Relaxed structures: SnSiGe2

Films of SnSiGe2 with (11-20) faces were cut to different thicknesses. Hydrogen caps every broken bond. Indices refer to the conventional cell of the ordered crystal (R3m). On the cubic axes of the simpler crystal in which Si and Sn aren't told apart, (11-20) is of the type {110}. The in-plane lattice was held at the bulk's, and all atoms relaxed.

SnSiGe2 (R3m), relaxed in PBEsol (GPAW):
{"group": "R3m", "cell": {"a": 4.121, "c": 20.263}, "sites": [["Ge", "3a", 0, 0, 0.369], ["Ge", "3a", 0, 0, 0.8817], ["Si", "3a", 0, 0, 0.9999], ["Sn", "3a", 0, 0, 0.4995]]}

SnSiGe2 (R3m), relaxed in WC (SIESTA):
{"group": "R3m", "cell": {"a": 4.15, "c": 20.419}, "sites": [["Ge", "3a", 0, 0, 0.1181], ["Ge", "3a", 0, 0, 0.6312], ["Si", "3a", 0, 0, 0.0001], ["Sn", "3a", 0, 0, 0.5006]]}

The (11-20) surface of SnSiGe2 (R3m), 4.1 Å film, hydrogen-capped, relaxed in PBEsol (GPAW):
16
Lattice="7.1612 -0.001 0 -2.3706 6.7327 0 0 0 17.8537" pbc="T T F"
H 1.968 6.027 6.462
H 2.98 3.201 6.637
H -0.472 3.009 6.736
H -2.001 6.251 6.716
Ge 3.702 2.581 7.877
Sn 1.213 6.711 7.856
Si 5.941 3.408 7.984
Ge -1.245 5.813 8.014
Ge -0.06 2.447 9.839
Si 7.127 0.041 9.87
Sn 2.398 3.344 9.998
Ge 2.516 5.947 9.977
H -0.816 2.884 11.137
H -1.657 6.375 11.117
H 1.795 6.567 11.217
H 3.153 2.661 11.392

The (11-20) surface of SnSiGe2 (R3m), 4.1 Å film, hydrogen-capped, relaxed in WC (SIESTA):
16
Lattice="7.2153 0.0002 0 -2.3874 6.7804 0 0 0 17.8537" pbc="T T F"
H 1.975 6.075 6.447
H 3.016 3.217 6.621
H -0.48 3.033 6.726
H -2.001 6.287 6.699
Ge 3.731 2.601 7.869
Sn 1.218 6.761 7.857
Si 5.981 3.437 7.988
Ge -1.256 5.855 8.009
Ge -0.062 2.465 9.845
Si 7.174 0.047 9.866
Sn 2.412 3.371 9.997
Ge 2.537 5.991 9.985
H -1.674 6.423 11.128
H -0.808 2.897 11.154
H 1.822 6.607 11.232
H 3.168 2.685 11.407

The (11-20) surface of SnSiGe2 (R3m), 6.2 Å film, hydrogen-capped, relaxed in PBEsol (GPAW):
20
Lattice="7.1612 -0.001 0 -2.3706 6.7327 0 0 0 19.9116" pbc="T T F"
H 1.921 5.993 6.426
H 3.044 3.235 6.576
H -0.417 3.025 6.806
H -2.052 6.219 6.764
Ge 3.717 2.582 7.829
Sn 1.192 6.717 7.816
Si 5.959 3.4 8.04
Ge -1.265 5.819 8.059
Si 7.122 0.018 9.956
Ge -0.082 2.464 9.956
Sn 2.411 3.354 9.956
Ge 2.483 5.963 9.956
Si 5.959 3.4 11.871
Ge -1.265 5.819 11.853
Ge 3.717 2.582 12.083
Sn 1.192 6.717 12.095
H -0.417 3.025 13.105
H -2.052 6.219 13.148
H 3.044 3.235 13.335
H 1.921 5.993 13.486

The (11-20) surface of SnSiGe2 (R3m), 6.2 Å film, hydrogen-capped, relaxed in WC (SIESTA):
20
Lattice="7.2153 0.0002 0 -2.3874 6.7804 0 0 0 19.9116" pbc="T T F"
H 1.926 6.045 6.397
H 3.077 3.25 6.559
H -2.053 6.26 6.749
H -0.427 3.048 6.784
Ge 3.746 2.602 7.818
Sn 1.201 6.767 7.808
Si 5.999 3.427 8.035
Ge -1.272 5.86 8.051
Si 7.176 0.02 9.956
Ge -0.086 2.48 9.956
Sn 2.427 3.376 9.956
Ge 2.509 6.004 9.956
Si 5.999 3.427 11.877
Ge -1.272 5.86 11.86
Ge 3.746 2.602 12.094
Sn 1.201 6.767 12.104
H -0.427 3.048 13.128
H -2.053 6.26 13.162
H 3.077 3.25 13.352
H 1.926 6.045 13.515

The (11-20) surface of SnSiGe2 (R3m), 8.2 Å film, hydrogen-capped, relaxed in PBEsol (GPAW):
24
Lattice="7.1612 -0.001 0 -2.3706 6.7327 0 0 0 21.9696" pbc="T T F"
H 1.886 5.99 6.367
H 3.075 3.247 6.539
H -2.073 6.215 6.819
H -0.391 3.026 6.858
Ge 3.717 2.583 7.802
Sn 1.2 6.718 7.778
Si 5.955 3.398 8.075
Ge -1.251 5.82 8.096
Sn 2.395 3.354 9.922
Ge 2.499 5.955 9.911
Si 7.139 0.007 10.004
Ge -0.1 2.467 10.006
Si 5.954 3.374 11.965
Ge -1.285 5.833 11.963
Sn 1.21 6.72 12.047
Ge 3.684 2.588 12.059
Si 7.14 0.031 13.895
Ge -0.066 2.454 13.874
Sn 2.385 3.352 14.191
Ge 2.532 5.949 14.167
H -1.577 6.393 15.112
H -0.888 2.848 15.15
H 1.89 6.614 15.431
H 3.071 2.624 15.602

The (11-20) surface of SnSiGe2 (R3m), 8.2 Å film, hydrogen-capped, relaxed in WC (SIESTA):
24
Lattice="7.2153 0.0002 0 -2.3874 6.7804 0 0 0 21.9696" pbc="T T F"
H 1.891 6.042 6.335
H 3.111 3.262 6.513
H -0.4 3.049 6.832
H -2.075 6.255 6.797
Ge 3.747 2.602 7.784
Sn 1.207 6.768 7.765
Si 5.995 3.424 8.065
Ge -1.261 5.86 8.082
Sn 2.412 3.378 9.915
Ge 2.523 5.998 9.906
Si 7.192 0.009 9.997
Ge -0.103 2.484 10.003
Si 5.999 3.4 11.972
Ge -1.296 5.874 11.967
Ge 3.716 2.608 12.063
Sn 1.219 6.769 12.055
Si 7.189 0.034 13.904
Ge -0.067 2.47 13.888
Sn 2.401 3.378 14.204
Ge 2.553 5.992 14.186
H -1.594 6.439 15.138
H -0.881 2.864 15.172
H 1.917 6.652 15.457
H 3.084 2.652 15.635
